Relaxed structures: Ag4TeO5

In Ag4TeO5, every Te atom was replaced by S, Se or W. Each began in the structure of Ag4TeO5, and the atoms and the lattice relaxed within its symmetry.

Ag4TeO5 (I4/m), relaxed in PBEsol (VASP):
{"group": "I4/m", "cell": {"a": 8.288, "c": 3.901}, "sites": [["Ag", "8h", 0.1126, 0.6396, 0.5], ["O", "2b", 0, 0, 0.5], ["O", "8h", 0.096, 0.7853, 0], ["Te", "2a", 0, 0, 0]]}

Ag4TeO5 (I4/m), relaxed in SG4 (VASP):
{"group": "I4/m", "cell": {"a": 8.291, "c": 3.904}, "sites": [["Ag", "8h", 0.1124, 0.6397, 0.5], ["O", "2b", 0, 0, 0.5], ["O", "8h", 0.096, 0.7859, 0], ["Te", "2a", 0, 0, 0]]}

Ag4SO5 (I4/m), unstable to distortion according to a learned potential, relaxed in PBEsol (VASP):
{"group": "I4/m", "cell": {"a": 8.256, "c": 3.398}, "sites": [["Ag", "8h", 0.0858, 0.6632, 0.5], ["O", "2b", 0, 0, 0.5], ["O", "8h", 0.124, 0.84, 0], ["S", "2a", 0, 0, 0]]}

Ag4SO5 (I4/m), unstable to distortion according to a learned potential, relaxed in SG4 (VASP):
{"group": "I4/m", "cell": {"a": 8.262, "c": 3.397}, "sites": [["Ag", "8h", 0.0835, 0.6647, 0.5], ["O", "2b", 0, 0, 0.5], ["O", "8h", 0.1246, 0.8414, 0], ["S", "2a", 0, 0, 0]]}

Ag4SeO5 (I4/m), unstable to distortion according to a learned potential, relaxed in PBEsol (VASP):
{"group": "I4/m", "cell": {"a": 8.251, "c": 3.634}, "sites": [["Ag", "8h", 0.0902, 0.6565, 0.5], ["O", "2b", 0, 0, 0.5], ["O", "8h", 0.1226, 0.8157, 0], ["Se", "2a", 0, 0, 0]]}

Ag4SeO5 (I4/m), unstable to distortion according to a learned potential, relaxed in SG4 (VASP):
{"group": "I4/m", "cell": {"a": 8.251, "c": 3.637}, "sites": [["Ag", "8h", 0.0885, 0.6575, 0.5], ["O", "2b", 0, 0, 0.5], ["O", "8h", 0.1228, 0.8166, 0], ["Se", "2a", 0, 0, 0]]}

Ag4WO5 (I4/m), relaxed in PBEsol (VASP):
{"group": "I4/m", "cell": {"a": 8.388, "c": 3.788}, "sites": [["Ag", "8h", 0.1088, 0.6408, 0.5], ["O", "2b", 0, 0, 0.5], ["O", "8h", 0.0954, 0.7901, 0], ["W", "2a", 0, 0, 0]]}

Ag4WO5 (I4/m), relaxed in SG4 (VASP):
{"group": "I4/m", "cell": {"a": 8.395, "c": 3.792}, "sites": [["Ag", "8h", 0.1088, 0.6406, 0.5], ["O", "2b", 0, 0, 0.5], ["O", "8h", 0.0948, 0.7903, 0], ["W", "2a", 0, 0, 0]]}

Ag4SeO5 (I4/m), held on the lattice of Ag4TeO5, relaxed in r2SCAN (VASP):
{"group": "I4/m", "cell": {"a": 8.399, "c": 3.894}, "sites": [["Ag", "8h", 0.1231, 0.6582, 0.5], ["O", "2b", 0, 0, 0.5], ["O", "8h", 0.0573, 0.791, 0], ["Se", "2a", 0, 0, 0]]}

Ag4SeO5 (I4/m), held on the lattice of Ag4TeO5, relaxed in PBEsol (VASP):
{"group": "I4/m", "cell": {"a": 8.288, "c": 3.901}, "sites": [["Ag", "8h", 0.1167, 0.6485, 0.5], ["O", "2b", 0, 0, 0.5], ["O", "8h", 0.0723, 0.7893, 0], ["Se", "2a", 0, 0, 0]]}

Ag4SeO5 (I4/m), held on the lattice of Ag4TeO5, relaxed in SG4 (VASP):
{"group": "I4/m", "cell": {"a": 8.29, "c": 3.905}, "sites": [["Ag", "8h", 0.1162, 0.6484, 0.5], ["O", "2b", 0, 0, 0.5], ["O", "8h", 0.0725, 0.7902, 0], ["Se", "2a", 0, 0, 0]]}
